Hexagonal FePtNi6 from first principles

The starting structure is a calculated one from the Alexandria database (agm003770114).

PBEsol: plane-wave DFT (VASP), gave the structure
PET-OMat-S: machine-learned potential, relaxed for itself
r2SCAN: meta-GGA DFT (VASP), at the PBEsol geometry
MVS: meta-GGA DFT (VASP), at the PBEsol geometry

Computing times, on virtual CPUs of a shared AMD EPYC server
Method | k-points | One run
PBEsol (VASP) | 9×9×9 | not given
r2SCAN (VASP) | 9×9×9 | not given
MVS (VASP) | 9×9×9 | not given
PET-OMat-S | n/a | under 1 s on 1 CPU
PBEsol+DMFT (w2dynamics) | 8×8×8 | 23 min on 8 CPUs
One run is the wall time to compute the 8-atom cell from scratch, at fixed geometry with those k-points, plus any analysis of its bands, orbitals and charges, which differs between methods. DMFT's k-points and times are for primitive cells, which can have fewer atoms, and one run covers its bands and all the iterations of its loop.

MVS is the meta-GGA “made very simple”, a forerunner of SCAN. The density of states is a broadened average over interpolated bands, and can be 20% or more from the value at the Fermi level itself. Bulk FePtNi6 was computed with parallel spins. At its relaxed geometry under PBEsol, one antiparallel start ends about 35 meV per magnetic atom higher, and no other order was tried.

The crystal is hexagonal (P-6m2). Its primitive cell in extended XYZ format, in Å:
8
Lattice="5.0265 0 0 -2.5133 4.3531 0 0 0 4.0886" pbc="T T T"
Fe 0 0 0
Ni 1.284 2.161 0
Ni 3.742 2.161 0
Ni 2.513 0.032 0
Ni 3.763 0.73 2.044
Ni 1.264 0.73 2.044
Ni 2.513 2.894 2.044
Pt 0 2.902 2.044

At 0 K, PET-OMat-S finds no imaginary vibration in a supercell of 64 atoms.

Formation energy (eV/atom): PBEsol gives −0.045, PET-OMat-S gives −0.049
Spin moment per atom (μB): PBEsol gives 0.86, r2SCAN gives 0.99, MVS gives 1.02
Volume per atom (Å³): PBEsol gives 11.18, PET-OMat-S gives 11.61
Bulk modulus (GPa): PET-OMat-S gives 188
Density of states within 0.4 eV of E_F (states/eV per atom): PBEsol gives 1.23, r2SCAN gives 1.02, MVS gives 1.05

It has no band gap in PBEsol, and the states at the Fermi level are mainly Ni d. Dynamical mean-field theory (PBEsol+DMFT in w2dynamics; U = 6.6 eV and J = 0.82 eV on Fe d; U = 8.5 eV and J = 0.93 eV on Ni d) describes the paramagnet at 600 K. Such results depend on U and J. The paramagnet is a metal whose carriers scatter off the localised d electrons of Fe, so no mass enhancement is given. It has unscreened d moments of up to 2.8 μB.